Mo4SeS2Te5 (Cm)

This crystal was derived from Mo4S3Te5 (Cm; itself made from MoTe2 by substitution) by replacing 33.3% of the S by Se in an ordered pattern.

The geometry is from r2SCAN+rVV10 (VASP, 450 eV cutoff) under symmetry constraints. Single-point runs followed with G0W0@PBE (VASP). Values from rev-vdW-DF2 (Quantum ESPRESSO) follow a separate relaxation.

Computing times, on virtual CPUs of a shared Intel Xeon server
Method | k-points | One run
r2SCAN+rVV10 (VASP) | 7×4×2 | not given
rev-vdW-DF2 (Quantum ESPRESSO) | 7×4×2 | not given
GLLB-SC (GPAW) | 7×4×2 | 12 min on 2 CPUs
HSE06@PBE (GPAW) | 4×2×1 | 8.3 min on 2 CPUs
G0W0@PBE (VASP) | 3×2×1 | not given
One run is the wall time to compute the 12-atom cell from scratch, at fixed geometry with those k-points, plus any analysis of its bands, orbitals and charges, which differs between methods.

The G0W0@PBE k-mesh misses a band edge, which was reached by a step of 0.30 eV along the r2SCAN+rVV10 bands. Spin-orbit coupling is left out of the properties listed below, though the crystal holds Te. The formation energy's elemental references include the S8 molecule.

data_Mo4SeS2Te5
_symmetry_space_group_name_H-M 'Cm'
_symmetry_Int_Tables_number 8
_cell_length_a 28.043
_cell_length_b 3.419
_cell_length_c 5.91
_cell_angle_alpha 90
_cell_angle_beta 100.87
_cell_angle_gamma 90
loop_
_atom_site_label
_atom_site_fract_x
_atom_site_fract_y
_atom_site_fract_z
Se1 0.442 0 0.7547
S1 0.0657 0 0.7526
S2 0.9354 0 0.2494
Mo1 0.1182 0 0.4749
Mo2 0.8833 0 0.532
Mo3 0.6184 0 0.9563
Mo4 0.3831 0 0.0398
Te1 0.3163 0 0.6428
Te2 0.5514 0 0.2379
Te3 0.684 0 0.3566
Te4 0.8147 0 0.141
Te5 0.1876 0 0.8621

Its r2SCAN+rVV10 energy of mixing from Mo4S3Te5 and Mo4Se3Te5 in the Cm structure is −4 meV/atom.

Property | r2SCAN+rVV10 | G0W0@PBE | rev-vdW-DF2
Band gap (eV) | 0.50 | 0.84 | 0.29
Formation energy (eV/atom) | −0.506 | n/a | −0.443
Volume per atom (Å³) | 23.19 | n/a | 23.04
Harmonic-mean hole mass (m_e) | 1.50 | n/a | n/a

In r2SCAN+rVV10 the gap is indirect; the conduction edge is mainly Mo d.